Li2VNbS6 (R-3)

Li2VNbS6 was derived from Li2TaNbO6 (R-3; itself made from LiNbO3 by substitution) by replacing O by S, then replacing Ta by V.

Method
PBEsol: plane-wave DFT (VASP), gave the structure
SevenNet-l3i5: machine-learned potential, relaxed for itself

Computing times, on virtual CPUs of a shared server
Method | k-points | One run
PBEsol (VASP) | 6×6×6 | 4.2 min on 2 CPUs
SevenNet-l3i5 | n/a | under 1 s on 1 CPU
One run is the wall time to compute the 10-atom cell from scratch, at fixed geometry with those k-points, plus any analysis of its bands, orbitals and charges, which differs between methods.

A machine-learned potential finds that this structure, once disturbed, distorts and gains at least 27 meV per atom. The formation energy's elemental references include the S8 molecule.

Structure
Trigonal, R-3 (No. 148, hexagonal axes), with a = 6.118 Å, c = 15.879 Å
Li 6c (0, 0, 0.1860)
S 18f (0.3633, 0.0045, 0.2540)
Nb 3b (0, 0, 1/2)
V 3a (0, 0, 0)

Nb has 6 S at 2.42 Å.

Properties
Method | Formation energy (eV/atom) | Volume per atom (Å³) | Bulk modulus (GPa)
PBEsol | −0.877 | 17.16 | n/a
SevenNet-l3i5 | −0.805 | 17.84 | 57

It has no band gap in PBEsol.

Stability
At 0 K, SevenNet-l3i5 finds it unstable, with imaginary vibration at the zone centre (down to 168i cm⁻¹).